Relaxed structures: Sr2Cu6P5

Films of Sr2Cu6P5 with (101) faces were cut to different thicknesses. Each has the bulk's composition, and bare surfaces. The in-plane lattice was held at the bulk's, and all atoms relaxed.

Sr2Cu6P5 (I4/mmm), relaxed in PBE:
{"group": "I4/mmm", "cell": {"a": 4.113, "c": 24.76}, "sites": [["Cu", "4d", 0, 0.5, 0.25], ["Cu", "8g", 0, 0.5, 0.0521], ["P", "2b", 0, 0, 0.5], ["P", "4e", 0, 0, 0.1038], ["P", "4e", 0, 0, 0.1983], ["Sr", "4e", 0, 0, 0.3511]]}

The (101) surface of Sr2Cu6P5 (I4/mmm), 4.1 Å film, relaxed in PBE:
13
Lattice="4.1129 0 0 -2.0564 12.5488 0 0 0 16.6339" pbc="T T F"
P 0 2.641 6.6
Cu 2.056 1.572 6.753
P 0 4.818 7.189
Cu 2.056 5.883 7.421
Sr 0 8.598 7.587
Cu 0 0.825 8.006
P 0 12.212 8.317
Cu 2.056 11.05 8.628
Sr 2.056 3.277 9.047
Cu 0 5.992 9.213
P 2.056 7.057 9.445
Cu 0 10.303 9.881
P 2.056 9.234 10.034

The (101) surface of Sr2Cu6P5 (I4/mmm), 8.1 Å film, relaxed in PBE:
26
Lattice="4.1129 0 0 -2.0564 12.5488 0 0 0 20.691" pbc="T T F"
P 0 2.775 6.47
Cu 2.056 1.604 6.648
P 0 4.99 7.052
Cu 2.056 6 7.38
P 0 12.115 7.846
Sr 0 8.895 7.908
Cu 0 1.131 8.162
Sr 2.056 3.426 8.884
Cu 2.056 11.321 8.857
Cu 0 5.772 9.372
P 2.056 7.091 9.432
Cu 2.056 0.539 9.995
P 2.056 9.438 10.177
P 0 1.764 10.514
Cu 0 10.662 10.696
P 0 4.111 11.259
Cu 2.056 5.429 11.319
Sr 0 7.776 11.807
Cu 2.056 12.43 11.834
Cu 2.056 10.071 12.529
Sr 2.056 2.306 12.783
P 0 11.635 12.845
Cu 0 5.202 13.311
P 2.056 6.212 13.639
Cu 0 9.598 14.043
P 2.056 8.427 14.221

The (101) surface of Sr2Cu6P5 (I4/mmm), 12.2 Å film, relaxed in PBE:
39
Lattice="4.1129 0 0 -2.0564 12.5488 0 0 0 24.748" pbc="T T F"
P 0 2.681 6.596
Cu 2.056 1.558 6.781
P 0 4.92 7.096
Cu 2.056 5.941 7.363
Sr 0 8.668 7.686
P 0 12.139 8.075
Cu 0 1.112 8.408
Cu 2.056 11.16 8.578
Sr 2.056 3.399 8.969
Cu 0 5.784 9.404
P 2.056 7.092 9.386
P 2.056 9.336 9.985
Cu 0 10.562 10.213
Cu 2.056 0.55 10.337
P 0 1.836 10.705
P 0 4.196 11.221
Cu 2.056 5.505 11.279
Sr 0 7.923 11.828
Cu 2.056 10.262 12.277
P 0 11.538 12.374
Cu 0 0.266 12.471
Sr 2.056 2.605 12.92
Cu 0 5.023 13.469
P 2.056 6.332 13.527
P 2.056 8.692 14.043
Cu 0 9.978 14.411
Cu 0 12.514 14.535
P 0 1.191 14.763
Cu 2.056 4.744 15.344
P 0 3.436 15.362
Sr 0 7.129 15.779
Cu 2.056 11.917 16.17
Cu 2.056 9.416 16.34
P 0 10.938 16.673
Sr 2.056 1.86 17.062
Cu 0 4.586 17.385
P 2.056 5.608 17.652
Cu 0 8.97 17.967
P 2.056 7.847 18.152
